MgPtGa3 (I4mm)

This crystal was built from BaPtGa3 (I4mm) by replacing Ba by Mg.

How was it computed?
We optimised the atoms and lattice with plane-wave r2SCAN in our DFT code, keeping the symmetry. For comparison we relaxed it with the hybrid HSE06 (our DFT code).

Computing times, on virtual CPUs of a shared AMD EPYC server
Method | k-points | One run
r2SCAN (our DFT code) | 8×8×8 | 63 s on 1 CPU
r2SCAN+SOC (our DFT code) | 8×8×8 | 2.5 min on 4 CPUs
HSE06 (our DFT code) | 7×7×7 | 50 s on 4 CPUs
HSE12s (our DFT code) | 7×7×7 | 60 s on 4 CPUs
One run is the wall time to compute the 5-atom cell from scratch, at fixed geometry with those k-points, plus any analysis of its bands, orbitals and charges, which differs between methods.

The cell's proportions changed by 34% as it relaxed. The plasma energy is the unscreened one, from the bands' slopes on the Fermi surface, which was sampled on a fine grid of its own, and not on the k-mesh. It is not the plasmon's energy, which is shifted by transitions between bands. Among metals that have been measured, Drude fits to optical data mostly come within 10% of such values for simple and noble metals. They are up to about 40% lower for transition metals and their compounds, and lower still for strongly correlated ones. The mean over directions is a root mean square, and can be far from the value in any one direction: here the values in the basal plane and along c differ by a factor of up to 1.6. Spin-orbit coupling can matter with Pt: in tests on metals with 5d elements, it lowered the plasma energy by 5% typically and 17% at most. The product ρλ of resistivity and mean free path follows from the Fermi surface alone, which was sampled on a fine grid of its own, and not on the k-mesh. It assumes one mean free path λ for all electrons, and gives neither ρ nor λ by itself. The smaller it is, the less resistivity a thin film's or wire's surfaces add. As a guide to real films it is rough: among metals that have been measured, fits to resistivity against thickness match it for some, and are larger for most, at times tenfold. The mean over directions is a harmonic one, and can be far from the value in any one direction: here the values in the basal plane and along c differ by a factor of up to 2.1. Spin-orbit coupling can matter with Pt: in tests on W and Pt, it raised ρλ by 10 to 25%. HSE06 tends to make a metal's bands too wide and its moments too large, so a GGA is often nearer to measurement.

Where are the atoms?
The crystal is tetragonal (I4mm). Its primitive cell in extended XYZ format, in Å:
5
Lattice="-3.8237 0 0 0 3.8237 0 1.9118 -1.9118 -6.0395" pbc="T T T"
Ga 0 0 -4.8
Ga -1.912 0 -2.984
Ga 0 1.912 -2.984
Mg 0 0 -0.402
Pt -1.912 1.912 -1.226

What is known of its stability?
At 0 K, PBEsol in our DFT code finds an imaginary vibration in a supercell of 320 atoms, which may only come from too few k-points, though PBEsol in the program VASP finds no imaginary vibration at the zone centre.

What does the calculation predict?
Property | Method and value
Formation energy (eV/atom) | r2SCAN gives −0.435, HSE06 gives −0.484
Volume per atom (Å³) | r2SCAN gives 17.66, HSE06 gives 17.86
Drude plasma energy (mean over directions), in eV | r2SCAN gives 6.29
Resistivity times mean free path, ρλ (mean over directions), in 10⁻¹⁶ Ω m² | r2SCAN gives 12.1

It has no band gap in r2SCAN. It has none in HSE06 or HSE12s either. VdW-DF2 in the program VASP disagrees on the volume per atom, giving 20.74 Å³.